GaB5N5As (P3m1)

This crystal was built from AlB5N5P (P3m1; itself made from BN by substitution) by replacing Al by Ga, then replacing P by As.

r2SCAN+rVV10: meta-GGA DFT (VASP), gave the structure

Computing times, on virtual CPUs of a shared Intel Xeon server
Method | k-points | One run
r2SCAN+rVV10 (VASP) | 15×15×2 | 5 min on 2 CPUs
r2SCAN (VASP) | 15×15×2 | 15 min on 1 CPU
One run is the wall time to compute the 12-atom cell from scratch, at fixed geometry with those k-points, plus any analysis of its bands, orbitals and charges, which differs between methods.

A machine-learned potential finds that this structure, once disturbed, distorts and gains at least 434 meV per atom. The density of states is a broadened average over interpolated bands, and can be 20% or more from the value at the Fermi level itself.

The crystal is trigonal (P3m1). Its primitive cell in POSCAR format:
GaB5N5As
1.0
2.6061 0 0
-1.303 2.2569 0
0 0 19.2987
B N Ga As
5 5 1 1
Direct
0.3333 0.6667 0.981
0.6667 0.3333 0.1467
0.3333 0.6667 0.314
0.6667 0.3333 0.578
0.6667 0.3333 0.814
0.6667 0.3333 0.982
0 0 0.1475
0.6667 0.3333 0.3146
0.6667 0.3333 0.7311
0 0 0.8306
0.3333 0.6667 0.6706
0 0 0.4898

Method | Formation energy (eV/atom) | Volume per atom (Å³) | Density of states within 0.4 eV of E_F (states/eV per atom)
r2SCAN+rVV10 | −0.353 | 9.46 | 0.28

It has no band gap in r2SCAN+rVV10, and the states at the Fermi level are mainly N p.